MnPd4 (P-1)

The starting structure is a calculated one, made by putting other elements into a structure from the Materials Project or the Crystallography Open Database and relaxing it with the learned potential PET-OMat.

How was it computed?
We optimised the atoms and lattice with plane-wave r2SCAN in VASP, keeping the symmetry. For comparison we relaxed it with PBEsol (VASP) and the machine-learned potential PET-OMat-S.

Computing times, on virtual CPUs of a shared Intel Xeon server
Method | k-points | One run
r2SCAN (VASP) | 7×7×5 | not given
r2SCAN (GPAW) | 7×7×5 | 20 min on 8 CPUs
PBEsol (VASP) | 7×7×5 | not given
SCAN+rVV10 (VASP) | 7×7×5 | not given
PET-OMat-S | n/a | under 1 s on 1 CPU
PBEsol+DMFT (w2dynamics) | 10×8×8 | not given
One run is the wall time to compute the 10-atom cell from scratch, at fixed geometry with those k-points, plus any analysis of its bands, orbitals and charges, which differs between methods. DMFT's k-points and times are for primitive cells, which can have fewer atoms, and one run covers its bands and all the iterations of its loop.

To within 0.02 Å, the relaxed crystal has the higher symmetry I4/m. In a test of crystals so near a higher symmetry, about one in twenty had stopped over 1 meV per atom short of its minimum. The formation energy's elemental references include antiferromagnetic fcc Mn. The density of states is a broadened average over interpolated bands, and can be 20% or more from the value at the Fermi level itself. Bulk MnPd4 was computed with one antiparallel order, which can lower its symmetry. At its relaxed geometry under PBEsol, the parallel order ends about 95 meV per magnetic atom higher, and no other order was tried. The k-mesh alone can make changes of about 3% in the density of states, so its trend here is hardly resolved.

What does the calculation predict?
Method | Formation energy (eV/atom) | Volume per atom (Å³) | Bulk modulus (GPa) | Density of states within 0.4 eV of E_F (states/eV per atom)
r2SCAN | −0.306 | 14.95 | n/a | 0.97
PBEsol | −0.149 | 14.37 | n/a | 1.09
PET-OMat-S | −0.194 | 15.20 | 124 | n/a

It has no band gap in r2SCAN, and the states at the Fermi level are mainly Pd d. Dynamical mean-field theory (PBEsol+DMFT in w2dynamics; U = 6 eV and J = 0.76 eV on Mn d; U = 5.1 eV and J = 0.7 eV on Pd d) describes the paramagnet at 600 K. Such results depend on U and J. The paramagnet is a metal whose carriers scatter off the localised d electrons of Mn, so no mass enhancement is given. It has unscreened d moments of up to 4.1 μB.

What is known of its stability?
At 0 K, PET-OMat-S finds no imaginary vibration in a supercell of 80 atoms.

Where are the atoms?
data_MnPd4
_symmetry_space_group_name_H-M 'P-1'
_symmetry_Int_Tables_number 2
_cell_length_a 3.938
_cell_length_b 4.776
_cell_length_c 4.782
_cell_angle_alpha 80.24
_cell_angle_beta 65.75
_cell_angle_gamma 65.77
loop_
_atom_site_label
_atom_site_fract_x
_atom_site_fract_y
_atom_site_fract_z
Mn1 0 0 0
Pd1 0.2 0.198 0.4006
Pd2 0.6011 0.5993 0.1979